Crystal record: Ti6MgAlC2 (P4/mmm)

Ti6MgAlC2 was derived from Ti6InAlC2 (P4/mmm; itself made from Ti3InC by substitution) by replacing In by Mg.

We optimised the atoms and lattice with plane-wave PBEsol, keeping the symmetry. For comparison we relaxed it with the machine-learned potential MACE-MPA-0 and r2SCAN.

Computing times, on virtual CPUs of a shared Intel Xeon (Granite Rapids) server
Method | k-points | One run
PBEsol | 8×8×4 | 68 s on 1 CPU
r2SCAN | 8×8×4 | 41 s on 1 CPU
MACE-MPA-0 | n/a | under 1 s on 1 CPU
One run is the wall time to compute the 10-atom cell from scratch, at fixed geometry with those k-points, plus any analysis of its bands, orbitals and charges, which differs between methods.

The density of states is a broadened average over interpolated bands, and can be 20% or more from the value at the Fermi level itself. The formation energy's elemental references include diamond-cubic C.

Formation energy (eV/atom): PBEsol gives −0.522, MACE-MPA-0 gives −0.477, r2SCAN gives −0.572
Volume per atom (Å³): PBEsol gives 14.58, MACE-MPA-0 gives 14.77, r2SCAN gives 14.87
Bulk modulus (GPa): MACE-MPA-0 gives 132
Density of states at E_F (states/eV per atom): PBEsol gives 0.57, r2SCAN gives 0.55

It has no band gap in PBEsol, and the states at the Fermi level are mainly Ti d.

At 0 K, PBEsol finds no imaginary vibration at the zone centre.

The crystal is tetragonal (P4/mmm). Its primitive cell in JSON:
{"lattice_angstrom": [[0.0, 0.0, 4.1774], [0.0, -4.1774, 0.0], [8.3537, 0.0, 0.0]], "species": ["C", "C", "Al", "Ti", "Ti", "Ti", "Ti", "Ti", "Ti", "Mg"], "fractional": [[0.5, 0.5, 0.2478], [0.5, 0.5, 0.7522], [0.0, 0.0, 0.5], [0.0, 0.5, 0.2617], [0.5, 0.0, 0.2617], [0.5, 0.5, 0.0], [0.0, 0.5, 0.7383], [0.5, 0.0, 0.7383], [0.5, 0.5, 0.5], [0.0, 0.0, 0.0]]}